Relaxed structures: SrAg3Al2

In SrAg3Al2, one Ag atom in 18 was replaced by Mg, Pd or In. All runs used one cell of 36 atoms, in which the atoms and the lattice relaxed.

SrAg3Al2 (P6/mmm), relaxed in vdW-DF2 (VASP):
{"group": "P6/mmm", "cell": {"a": 6.075, "c": 4.325}, "sites": [["Ag", "3g", 0, 0.5, 0.5], ["Al", "2c", "1/3", "2/3", 0], ["Sr", "1a", 0, 0, 0]]}

Mg substituting for Ag in SrAg3Al2 (P6/mmm), 1 in 18, relaxed in r2SCAN (our DFT code):
{"group": "C2/m", "cell": {"a": 17.177, "b": 10.168, "c": 10.303, "beta": 123.73}, "sites": [["Ag", "2c", 0, 0, 0.5], ["Ag", "4e", 0.25, 0.25, 0], ["Ag", "4f", 0.25, 0.25, 0.5], ["Ag", "4i", 0.1647, 0, 0.0003], ["Ag", "4i", 0.1648, 0.5, 0.496], ["Ag", "8j", 0.0835, 0.2567, 0.9999], ["Ag", "8j", 0.085, 0.2483, 0.5058], ["Al", "8j", 0.0814, 0.1707, 0.7512], ["Al", "8j", 0.0847, 0.3207, 0.2569], ["Al", "8j", 0.2481, 0.17, 0.2491], ["Mg", "2b", 0, 0.5, 0], ["Sr", "4i", 0.083, 0, 0.2481], ["Sr", "4i", 0.0832, 0.5, 0.7459], ["Sr", "4i", 0.2478, 0, 0.7459]]}

Mg substituting for Ag in SrAg3Al2 (P6/mmm), 1 in 18, relaxed in PBEsol (our DFT code):
{"group": "C2/m", "cell": {"a": 17.088, "b": 10.044, "c": 10.224, "beta": 123.83}, "sites": [["Ag", "2c", 0, 0, 0.5], ["Ag", "4e", 0.25, 0.25, 0], ["Ag", "4f", 0.25, 0.25, 0.5], ["Ag", "4i", 0.1648, 0.5, 0.4962], ["Ag", "4i", 0.1654, 0, 0.0002], ["Ag", "8j", 0.0833, 0.2554, 0], ["Ag", "8j", 0.0851, 0.2482, 0.506], ["Al", "8j", 0.0816, 0.1686, 0.7513], ["Al", "8j", 0.0847, 0.3221, 0.2572], ["Al", "8j", 0.2483, 0.1678, 0.2491], ["Mg", "2b", 0, 0.5, 0], ["Sr", "4i", 0.0829, 0.5, 0.7457], ["Sr", "4i", 0.083, 0, 0.248], ["Sr", "4i", 0.2479, 0, 0.7456]]}

Mg substituting for Ag in SrAg3Al2 (P6/mmm), 1 in 18, relaxed in vdW-DF2 (VASP):
{"group": "C2/m", "cell": {"a": 18.143, "b": 10.528, "c": 10.601, "beta": 124.69}, "sites": [["Ag", "2c", 0, 0, 0.5], ["Ag", "4e", 0.25, 0.25, 0], ["Ag", "4f", 0.25, 0.25, 0.5], ["Ag", "4i", 0.1571, 0, 0.9964], ["Ag", "4i", 0.1631, 0.5, 0.4953], ["Ag", "8j", 0.0855, 0.2687, 0.0032], ["Ag", "8j", 0.0878, 0.2469, 0.5137], ["Al", "8j", 0.0778, 0.1693, 0.7522], ["Al", "8j", 0.0831, 0.325, 0.2595], ["Al", "8j", 0.2461, 0.1641, 0.2468], ["Mg", "2b", 0, 0.5, 0], ["Sr", "4i", 0.0846, 0, 0.2512], ["Sr", "4i", 0.085, 0.5, 0.7482], ["Sr", "4i", 0.2477, 0, 0.7481]]}

Mg substituting for Ag in SrAg3Al2 (P6/mmm), 1 in 18, relaxed in HSE06 (our DFT code):
{"group": "C2/m", "cell": {"a": 17.159, "b": 10.247, "c": 10.372, "beta": 123.43}, "sites": [["Ag", "2c", 0, 0, 0.5], ["Ag", "4e", 0.25, 0.25, 0], ["Ag", "4f", 0.25, 0.25, 0.5], ["Ag", "4i", 0.1647, 0, 0.0003], ["Ag", "4i", 0.165, 0.5, 0.4963], ["Ag", "8j", 0.0834, 0.2565, 0.9997], ["Ag", "8j", 0.0849, 0.2484, 0.5053], ["Al", "8j", 0.0816, 0.1728, 0.7511], ["Al", "8j", 0.0848, 0.3197, 0.2566], ["Al", "8j", 0.2481, 0.1723, 0.249], ["Mg", "2b", 0, 0.5, 0], ["Sr", "4i", 0.083, 0, 0.2482], ["Sr", "4i", 0.0833, 0.5, 0.7458], ["Sr", "4i", 0.2476, 0, 0.7459]]}

Pd substituting for Ag in SrAg3Al2 (P6/mmm), 1 in 18, relaxed in r2SCAN (our DFT code):
{"group": "C2/m", "cell": {"a": 17.53, "b": 9.951, "c": 10.301, "beta": 124.57}, "sites": [["Ag", "2b", 0, 0.5, 0], ["Ag", "4e", 0.25, 0.25, 0], ["Ag", "4f", 0.25, 0.25, 0.5], ["Ag", "4i", 0.1659, 0.5, 0.5008], ["Ag", "4i", 0.1679, 0, 0.0023], ["Ag", "8j", 0.0819, 0.2488, 0.9949], ["Ag", "8j", 0.0833, 0.2493, 0.4993], ["Al", "8j", 0.082, 0.156, 0.7438], ["Al", "8j", 0.0848, 0.3361, 0.2493], ["Al", "8j", 0.2491, 0.1656, 0.2494], ["Pd", "2c", 0, 0, 0.5], ["Sr", "4i", 0.0834, 0.5, 0.7509], ["Sr", "4i", 0.0838, 0, 0.2526], ["Sr", "4i", 0.2484, 0, 0.7463]]}

Pd substituting for Ag in SrAg3Al2 (P6/mmm), 1 in 18, relaxed in PBEsol (our DFT code):
{"group": "C2/m", "cell": {"a": 17.336, "b": 9.901, "c": 10.195, "beta": 124.54}, "sites": [["Ag", "2c", 0, 0, 0.5], ["Ag", "4e", 0.25, 0.25, 0], ["Ag", "4f", 0.25, 0.25, 0.5], ["Ag", "4i", 0.1657, 0, 0.0011], ["Ag", "4i", 0.1681, 0.5, 0.5029], ["Ag", "8j", 0.082, 0.2512, 0.4952], ["Ag", "8j", 0.0831, 0.251, 0.9987], ["Al", "8j", 0.0825, 0.3423, 0.2447], ["Al", "8j", 0.0847, 0.1651, 0.7493], ["Al", "8j", 0.2494, 0.3327, 0.7496], ["Pd", "2b", 0, 0.5, 0], ["Sr", "4i", 0.0834, 0, 0.2508], ["Sr", "4i", 0.0838, 0.5, 0.7525], ["Sr", "4i", 0.2485, 0.5, 0.2462]]}

Pd substituting for Ag in SrAg3Al2 (P6/mmm), 1 in 18, relaxed in vdW-DF2 (VASP):
{"group": "C2/m", "cell": {"a": 18.138, "b": 10.508, "c": 10.507, "beta": 124.6}, "sites": [["Ag", "2d", 0, 0.5, 0.5], ["Ag", "4e", 0.25, 0.25, 0], ["Ag", "4f", 0.25, 0.25, 0.5], ["Ag", "4i", 0.1673, 0.5, 0.3246], ["Ag", "4i", 0.1722, 0, 0.8279], ["Ag", "8j", 0.0776, 0.2472, 0.6731], ["Ag", "8j", 0.0796, 0.2492, 0.17], ["Al", "8j", 0.0863, 0.1502, 0.9283], ["Al", "8j", 0.089, 0.3375, 0.4291], ["Al", "8j", 0.2493, 0.1771, 0.7485], ["Pd", "2a", 0, 0, 0], ["Sr", "4i", 0.0829, 0.5, 0.9167], ["Sr", "4i", 0.0837, 0, 0.4165], ["Sr", "4i", 0.2495, 0, 0.252]]}

Pd substituting for Ag in SrAg3Al2 (P6/mmm), 1 in 18, relaxed in HSE06 (our DFT code):
{"group": "C2/m", "cell": {"a": 17.658, "b": 9.956, "c": 10.394, "beta": 124.52}, "sites": [["Ag", "2c", 0, 0, 0.5], ["Ag", "4e", 0.25, 0.25, 0], ["Ag", "4f", 0.25, 0.25, 0.5], ["Ag", "4i", 0.1661, 0, 0.0008], ["Ag", "4i", 0.1677, 0.5, 0.5018], ["Ag", "8j", 0.0817, 0.2513, 0.4942], ["Ag", "8j", 0.0836, 0.2509, 0.9996], ["Al", "8j", 0.0815, 0.346, 0.2425], ["Al", "8j", 0.085, 0.1627, 0.7493], ["Al", "8j", 0.2488, 0.3356, 0.749], ["Pd", "2b", 0, 0.5, 0], ["Sr", "4i", 0.0835, 0, 0.2509], ["Sr", "4i", 0.0839, 0.5, 0.7526], ["Sr", "4i", 0.2485, 0.5, 0.2464]]}

In substituting for Ag in SrAg3Al2 (P6/mmm), 1 in 18, relaxed in r2SCAN (our DFT code):
{"group": "C2/m", "cell": {"a": 17.296, "b": 10.15, "c": 10.299, "beta": 124.03}, "sites": [["Ag", "2c", 0, 0, 0.5], ["Ag", "4e", 0.25, 0.25, 0], ["Ag", "4f", 0.25, 0.25, 0.5], ["Ag", "4i", 0.1645, 0.5, 0.4961], ["Ag", "4i", 0.1686, 0, 0], ["Ag", "8j", 0.0837, 0.2486, 0.0005], ["Ag", "8j", 0.0842, 0.2485, 0.5039], ["Al", "8j", 0.0831, 0.168, 0.7508], ["Al", "8j", 0.0845, 0.3202, 0.2563], ["Al", "8j", 0.2497, 0.3329, 0.75], ["In", "2b", 0, 0.5, 0], ["Sr", "4i", 0.082, 0.5, 0.7485], ["Sr", "4i", 0.083, 0, 0.2478], ["Sr", "4i", 0.2495, 0.5, 0.2523]]}

In substituting for Ag in SrAg3Al2 (P6/mmm), 1 in 18, relaxed in PBEsol (our DFT code):
{"group": "C2/m", "cell": {"a": 17.182, "b": 10.044, "c": 10.214, "beta": 124.09}, "sites": [["Ag", "2c", 0, 0, 0.5], ["Ag", "4e", 0.25, 0.25, 0], ["Ag", "4f", 0.25, 0.25, 0.5], ["Ag", "4i", 0.1645, 0.5, 0.4959], ["Ag", "4i", 0.1687, 0, 0], ["Ag", "8j", 0.0837, 0.2484, 0.0006], ["Ag", "8j", 0.0843, 0.2485, 0.5044], ["Al", "8j", 0.083, 0.1671, 0.7509], ["Al", "8j", 0.0845, 0.3208, 0.2565], ["Al", "8j", 0.2498, 0.334, 0.75], ["In", "2b", 0, 0.5, 0], ["Sr", "4i", 0.082, 0.5, 0.7482], ["Sr", "4i", 0.0831, 0, 0.2481], ["Sr", "4i", 0.2496, 0.5, 0.2525]]}

In substituting for Ag in SrAg3Al2 (P6/mmm), 1 in 18, relaxed in vdW-DF2 (VASP):
{"group": "C2/m", "cell": {"a": 18.222, "b": 10.648, "c": 10.574, "beta": 125.2}, "sites": [["Ag", "2c", 0, 0, 0.5], ["Ag", "4e", 0.25, 0.25, 0], ["Ag", "4f", 0.25, 0.25, 0.5], ["Ag", "4i", 0.1593, 0.5, 0.4798], ["Ag", "4i", 0.167, 0, 0.9842], ["Ag", "8j", 0.0884, 0.2447, 0.0157], ["Ag", "8j", 0.09, 0.2482, 0.5209], ["Al", "8j", 0.0753, 0.1734, 0.7501], ["Al", "8j", 0.0777, 0.3131, 0.2581], ["Al", "8j", 0.2493, 0.3515, 0.7491], ["In", "2b", 0, 0.5, 0], ["Sr", "4i", 0.0828, 0.5, 0.7538], ["Sr", "4i", 0.0845, 0, 0.2526], ["Sr", "4i", 0.2495, 0.5, 0.2519]]}

In substituting for Ag in SrAg3Al2 (P6/mmm), 1 in 18, relaxed in HSE06 (our DFT code):
{"group": "C2/m", "cell": {"a": 17.344, "b": 10.184, "c": 10.379, "beta": 123.83}, "sites": [["Ag", "2c", 0, 0, 0.5], ["Ag", "4e", 0.25, 0.25, 0], ["Ag", "4f", 0.25, 0.25, 0.5], ["Ag", "4i", 0.1646, 0.5, 0.4965], ["Ag", "4i", 0.1682, 0, 0.9999], ["Ag", "8j", 0.0837, 0.2493, 0.0004], ["Ag", "8j", 0.0842, 0.2484, 0.5037], ["Al", "8j", 0.0833, 0.1684, 0.7508], ["Al", "8j", 0.0846, 0.3204, 0.2562], ["Al", "8j", 0.2496, 0.3325, 0.7501], ["In", "2b", 0, 0.5, 0], ["Sr", "4i", 0.0821, 0.5, 0.7487], ["Sr", "4i", 0.083, 0, 0.2479], ["Sr", "4i", 0.2494, 0.5, 0.252]]}
